Relaxed structures: Zr2CN

Superlattices of Zr2CN and Hf2CN were built with (0001) interfaces. Each has n planes of Zr and then n of Hf, and n was varied. Each stands free: its atoms and lattice relaxed, so the two kinds of layer share one in-plane lattice. The two pure crystals are given unstrained, in the same structure.

HfZrCN (P3m1), 2 + 2 superlattice, relaxed in PBEsol (Quantum ESPRESSO):
{"group": "P3m1", "cell": {"a": 3.192, "c": 10.942}, "sites": [["C", "1a", 0, 0, 0.3725], ["C", "1a", 0, 0, 0.6295], ["Hf", "1b", "1/3", "2/3", 0.7473], ["Hf", "1c", "2/3", "1/3", 0.9994], ["N", "1a", 0, 0, 0.1182], ["N", "1a", 0, 0, 0.8787], ["Zr", "1b", "1/3", "2/3", 0.2529], ["Zr", "1c", "2/3", "1/3", 0.5014]]}

HfZrCN (P3m1), 4 + 4 superlattice, relaxed in PBEsol (Quantum ESPRESSO):
{"group": "P3m1", "cell": {"a": 3.193, "c": 21.854}, "sites": [["C", "1a", 0, 0, 0.1871], ["C", "1a", 0, 0, 0.3157], ["C", "1a", 0, 0, 0.6857], ["C", "1a", 0, 0, 0.8115], ["Hf", "1b", "1/3", "2/3", 0.3744], ["Hf", "1b", "1/3", "2/3", 0.6268], ["Hf", "1c", "2/3", "1/3", 0.5006], ["Hf", "1c", "2/3", "1/3", 0.7488], ["N", "1a", 0, 0, 0.0603], ["N", "1a", 0, 0, 0.4405], ["N", "1a", 0, 0, 0.5608], ["N", "1a", 0, 0, 0.9384], ["Zr", "1b", "1/3", "2/3", 0.1268], ["Zr", "1b", "1/3", "2/3", 0.872], ["Zr", "1c", "2/3", "1/3", 0.2512], ["Zr", "1c", "2/3", "1/3", 0.9994]]}
